Crystal record: KPbF3 (Pmmn)

KPbF3 was built from KSnF3 (P21/m) by replacing Sn by Pb.

The geometry is from r2SCAN (our DFT code, 500 eV cutoff) under symmetry constraints. Single-point runs followed with the hybrid HSE06 (VASP). Values from PBEsol (our DFT code) follow a separate relaxation.

Computing times, on virtual CPUs of a shared AMD EPYC server
Method | k-points | One run
r2SCAN (our DFT code) | 6×4×3 | 39 s on 1 CPU
PBEsol (our DFT code) | 6×4×3 | 23 s on 1 CPU
r2SCAN+D3(BJ) (GPAW) | 6×4×3 | not given
DD-r2SCANH (VASP) | 3×2×2 | not given
HSE06 (VASP) | 3×2×2 | not given
HSE06+BSE (VASP) | 5×4×3 | not given
One run is the wall time to compute the 10-atom cell from scratch, at fixed geometry with those k-points, plus any analysis of its bands, orbitals and charges, which differs between methods. One run of DD-r2SCANH (VASP) leaves out the run for its permittivity. The time of a method with +BSE in its name includes its semilocal bands and screening, but not the run whose gap it borrows.

A machine-learned potential finds that this structure, once disturbed, distorts and gains at least 19 meV per atom. Spin-orbit coupling is left out of the properties listed below, though the crystal holds Pb.

The crystal is orthorhombic (Pmmn). Its primitive cell in POSCAR format:
KPbF3
1.0
4.535 0 0.3801
0 5.852 0
-0.6408 0 7.6463
F K Pb
6 2 2
Direct
0.75 0.25 0.8202
0.25 0.75 0.1798
0.25 0.9969 0.6803
0.75 0.0031 0.3197
0.75 0.4969 0.3197
0.25 0.5031 0.6803
0.25 0.25 0.3892
0.75 0.75 0.6108
0.25 0.25 0.8831
0.75 0.75 0.1169

K has 6 F at 2.68 to 2.75 Å; Pb has 4 F at 2.15 to 2.33 Å.

Method | Band gap (eV) | Formation energy (eV/atom) | Volume per atom (Å³) | Mean electronic permittivity
r2SCAN | 4.62 | −2.660 | 20.43 | 2.46
HSE06 | 5.33 | n/a | n/a | n/a
PBEsol | 4.02 | −2.436 | 20.97 | 2.56

In r2SCAN the gap is direct; the valence edge is mainly F p and Pb s. The hybrid DD-r2SCANH in the program VASP disagrees on the band gap, giving 7.45 eV. Local-orbital LDA in the program CP2K disagrees on the volume per atom, giving 18.46 Å³. Excitons were added by the Bethe-Salpeter equation (HSE06+BSE, in VASP), on PBEsol bands moved rigidly to the gap of HSE06. In tests, such excitons' binding energies lay up to 35% above those of published calculations. The ions are held still. In a polar crystal their screening weakens the real binding, at times severalfold if it is well under 1 eV. The equation's k-mesh and limited bands can put its refractive index 5% off, or 10% near the absorption edge. HSE06's gap is often 1 to 3 eV too narrow in a wide-gap crystal, and about 1 eV in a thin film, which puts the excitons too low by as much, and an index up to 15% too high. In HSE06+BSE, the lowest direct exciton's binding energy is 1.31 eV, the lowest bright exciton's energy is 4.02 eV and the mean refractive index at 589 nm is 1.81. The binding energy counts from the smallest direct gap, and that exciton is bright.

At 0 K, r2SCAN finds it unstable, with imaginary vibration at the zone centre (down to 27i cm⁻¹).